Trigonal Ca3Au2Mg2Sb4 from first principles

Ca3Au2Mg2Sb4 was modelled from Ca3Au2Zn2Sb4 (P-3m1) by replacing Zn by Mg.

Method
The geometry is from r2SCAN (VASP, 450 eV cutoff) under symmetry constraints. Values from PBEsol (VASP) and the machine-learned potential MACE-MPA-0 follow a separate relaxation.

Computing times, on virtual CPUs of a shared AMD EPYC server
Method | k-points | One run
r2SCAN (VASP) | 8×8×2 | not given
r2SCAN (GPAW) | 8×8×2 | 32 min on 8 CPUs
PBEsol (VASP) | 8×8×2 | not given
HSE06 (VASP) | 8×8×2 | not given
MACE-MPA-0 | n/a | under 1 s on 1 CPU
One run is the wall time to compute the 11-atom cell from scratch, at fixed geometry with those k-points, plus any analysis of its bands, orbitals and charges, which differs between methods. HSE06 (VASP) takes its exact exchange from every second k-point along each axis.

Structure
The crystal is trigonal (P-3m1). Its primitive cell in JSON:
{"lattice_angstrom": [[-2.327, 4.0305, 0.0], [-2.327, -4.0305, 0.0], [0.0, 0.0, 15.8313]], "species": ["Ca", "Ca", "Ca", "Mg", "Mg", "Sb", "Sb", "Sb", "Sb", "Au", "Au"], "fractional": [[0.0, 0.0, 0.0], [0.0, 0.0, 0.2598], [0.0, 0.0, 0.7402], [0.3333, 0.6667, 0.5628], [0.6667, 0.3333, 0.4372], [0.3333, 0.6667, 0.3785], [0.6667, 0.3333, 0.6215], [0.3333, 0.6667, 0.8688], [0.6667, 0.3333, 0.1312], [0.3333, 0.6667, 0.1281], [0.6667, 0.3333, 0.8719]]}

Mg has 4 Sb at 2.84 to 2.92 Å.

Stability
At 0 K, MACE-MPA-0 finds no imaginary vibration in a supercell of 44 atoms.

Properties
Method | Formation energy (eV/atom) | Volume per atom (Å³) | Bulk modulus (GPa)
r2SCAN | −0.903 | 27.00 | n/a
PBEsol | −0.772 | 26.18 | n/a
MACE-MPA-0 | −0.766 | 27.17 | 46

It has no band gap in r2SCAN. It has none in HSE06 either.